Relaxed structures: SiC

Biaxial strain was applied to SiC in the (11-20) plane. Positive strain is tensile. The atoms and the rest of the lattice relaxed, so that the only stress is the imposed one.

SiC (R3m), -3% biaxial strain in the (11-20) plane, relaxed in PBEsol (Quantum ESPRESSO):
{"group": "Cm", "cell": {"a": 5.172, "b": 3.119, "c": 31.786, "beta": 93.11}, "sites": [["C", "2a", 0.0232, 0.5, 0.5575], ["C", "2a", 0.0496, 0, 0.1728], ["C", "2a", 0.1019, 0, 0.3268], ["C", "2a", 0.1281, 0.5, 0.8652], ["C", "2a", 0.1811, 0.5, 0.0191], ["C", "2a", 0.2074, 0, 0.6344], ["C", "2a", 0.2336, 0.5, 0.2496], ["C", "2a", 0.2598, 0, 0.7883], ["C", "2a", 0.3387, 0.5, 0.4804], ["C", "2a", 0.3653, 0, 0.0959], ["C", "2a", 0.3915, 0.5, 0.7112], ["C", "2a", 0.4702, 0, 0.4036], ["C", "2a", 0.4966, 0.5, 0.9419], ["Si", "2a", 0.0128, 0, 0.0002], ["Si", "2a", 0.0392, 0.5, 0.6157], ["Si", "2a", 0.0656, 0, 0.231], ["Si", "2a", 0.1258, 0, 0.3849], ["Si", "2a", 0.152, 0.5, 0.9233], ["Si", "2a", 0.197, 0.5, 0.0773], ["Si", "2a", 0.2234, 0, 0.6925], ["Si", "2a", 0.2575, 0.5, 0.3079], ["Si", "2a", 0.2837, 0, 0.8465], ["Si", "2a", 0.3549, 0.5, 0.5387], ["Si", "2a", 0.3814, 0, 0.1541], ["Si", "2a", 0.4154, 0.5, 0.7694], ["Si", "2a", 0.4942, 0, 0.4618]]}

SiC (R3m), -1.5% biaxial strain in the (11-20) plane, relaxed in PBEsol (Quantum ESPRESSO):
{"group": "Cm", "cell": {"a": 5.252, "b": 3.097, "c": 32.277, "beta": 93.11}, "sites": [["C", "2a", 0.0209, 0.5, 0.5577], ["C", "2a", 0.0541, 0, 0.173], ["C", "2a", 0.106, 0, 0.3269], ["C", "2a", 0.1246, 0.5, 0.8653], ["C", "2a", 0.1765, 0.5, 0.0192], ["C", "2a", 0.2097, 0, 0.6345], ["C", "2a", 0.2429, 0.5, 0.2497], ["C", "2a", 0.2616, 0, 0.7885], ["C", "2a", 0.332, 0.5, 0.4805], ["C", "2a", 0.3653, 0, 0.0961], ["C", "2a", 0.3984, 0.5, 0.7113], ["C", "2a", 0.469, 0, 0.4037], ["C", "2a", 0.4876, 0.5, 0.9421], ["Si", "2a", 0.0055, 0, 0.0001], ["Si", "2a", 0.0388, 0.5, 0.6156], ["Si", "2a", 0.0721, 0, 0.2308], ["Si", "2a", 0.1272, 0, 0.3848], ["Si", "2a", 0.1458, 0.5, 0.9232], ["Si", "2a", 0.1944, 0.5, 0.0771], ["Si", "2a", 0.2276, 0, 0.6924], ["Si", "2a", 0.2642, 0.5, 0.3078], ["Si", "2a", 0.2828, 0, 0.8463], ["Si", "2a", 0.3499, 0.5, 0.5386], ["Si", "2a", 0.3832, 0, 0.154], ["Si", "2a", 0.4197, 0.5, 0.7693], ["Si", "2a", 0.4902, 0, 0.4616]]}

SiC (R3m), +1.5% biaxial strain in the (11-20) plane, relaxed in PBEsol (Quantum ESPRESSO):
{"group": "Cm", "cell": {"a": 5.412, "b": 3.064, "c": 33.26, "beta": 93.11}, "sites": [["C", "2a", 0.0245, 0, 0.0577], ["C", "2a", 0.033, 0.5, 0.5961], ["C", "2a", 0.0921, 0, 0.2885], ["C", "2a", 0.1344, 0.5, 0.9038], ["C", "2a", 0.1771, 0, 0.5193], ["C", "2a", 0.2363, 0.5, 0.2114], ["C", "2a", 0.2447, 0, 0.7501], ["C", "2a", 0.287, 0.5, 0.3653], ["C", "2a", 0.3293, 0, 0.9806], ["C", "2a", 0.3804, 0, 0.1345], ["C", "2a", 0.3889, 0.5, 0.673], ["C", "2a", 0.4396, 0.5, 0.8269], ["C", "2a", 0.4819, 0, 0.4422], ["Si", "2a", 0.0041, 0, 0], ["Si", "2a", 0.0151, 0.5, 0.5386], ["Si", "2a", 0.0744, 0, 0.2308], ["Si", "2a", 0.1143, 0.5, 0.8462], ["Si", "2a", 0.1566, 0, 0.4616], ["Si", "2a", 0.2185, 0.5, 0.1538], ["Si", "2a", 0.227, 0, 0.6924], ["Si", "2a", 0.2669, 0.5, 0.3078], ["Si", "2a", 0.3091, 0, 0.923], ["Si", "2a", 0.3625, 0, 0.077], ["Si", "2a", 0.3711, 0.5, 0.6154], ["Si", "2a", 0.4195, 0.5, 0.7693], ["Si", "2a", 0.4617, 0, 0.3846]]}

SiC (R3m), +3% biaxial strain in the (11-20) plane, relaxed in PBEsol (Quantum ESPRESSO):
{"group": "Cm", "cell": {"a": 5.492, "b": 3.053, "c": 33.752, "beta": 93.11}, "sites": [["C", "2a", 0.0283, 0, 0.0577], ["C", "2a", 0.0337, 0.5, 0.5961], ["C", "2a", 0.0891, 0, 0.2885], ["C", "2a", 0.1343, 0.5, 0.9037], ["C", "2a", 0.18, 0, 0.5193], ["C", "2a", 0.2358, 0.5, 0.2113], ["C", "2a", 0.2408, 0, 0.75], ["C", "2a", 0.2859, 0.5, 0.3653], ["C", "2a", 0.331, 0, 0.9806], ["C", "2a", 0.382, 0, 0.1345], ["C", "2a", 0.3874, 0.5, 0.6729], ["C", "2a", 0.4376, 0.5, 0.8268], ["C", "2a", 0.4827, 0, 0.4421], ["Si", "2a", 0.0069, 0, 0], ["Si", "2a", 0.0168, 0.5, 0.5386], ["Si", "2a", 0.0727, 0, 0.2308], ["Si", "2a", 0.1135, 0.5, 0.8462], ["Si", "2a", 0.1586, 0, 0.4616], ["Si", "2a", 0.2189, 0.5, 0.1539], ["Si", "2a", 0.2244, 0, 0.6924], ["Si", "2a", 0.2651, 0.5, 0.3078], ["Si", "2a", 0.3102, 0, 0.9231], ["Si", "2a", 0.3651, 0, 0.077], ["Si", "2a", 0.3706, 0.5, 0.6155], ["Si", "2a", 0.4168, 0.5, 0.7694], ["Si", "2a", 0.4618, 0, 0.3847]]}

SiC (R3m), +3% biaxial strain in the (11-20) plane, other dimensions held, relaxed in PBEsol (Quantum ESPRESSO):
{"group": "Cm", "cell": {"a": 5.492, "b": 3.079, "c": 33.752, "beta": 93.11}, "sites": [["C", "2a", 0.0262, 0, 0.0577], ["C", "2a", 0.0333, 0.5, 0.5961], ["C", "2a", 0.0908, 0, 0.2885], ["C", "2a", 0.1344, 0.5, 0.9038], ["C", "2a", 0.1784, 0, 0.5193], ["C", "2a", 0.2361, 0.5, 0.2114], ["C", "2a", 0.2429, 0, 0.7501], ["C", "2a", 0.2865, 0.5, 0.3653], ["C", "2a", 0.3301, 0, 0.9806], ["C", "2a", 0.3811, 0, 0.1345], ["C", "2a", 0.3882, 0.5, 0.6729], ["C", "2a", 0.4387, 0.5, 0.8269], ["C", "2a", 0.4823, 0, 0.4422], ["Si", "2a", 0.0053, 0, 0], ["Si", "2a", 0.0159, 0.5, 0.5386], ["Si", "2a", 0.0737, 0, 0.2308], ["Si", "2a", 0.1139, 0.5, 0.8462], ["Si", "2a", 0.1575, 0, 0.4616], ["Si", "2a", 0.2187, 0.5, 0.1539], ["Si", "2a", 0.2259, 0, 0.6924], ["Si", "2a", 0.266, 0.5, 0.3078], ["Si", "2a", 0.3095, 0, 0.9231], ["Si", "2a", 0.3637, 0, 0.077], ["Si", "2a", 0.3709, 0.5, 0.6154], ["Si", "2a", 0.4182, 0.5, 0.7694], ["Si", "2a", 0.4617, 0, 0.3846]]}
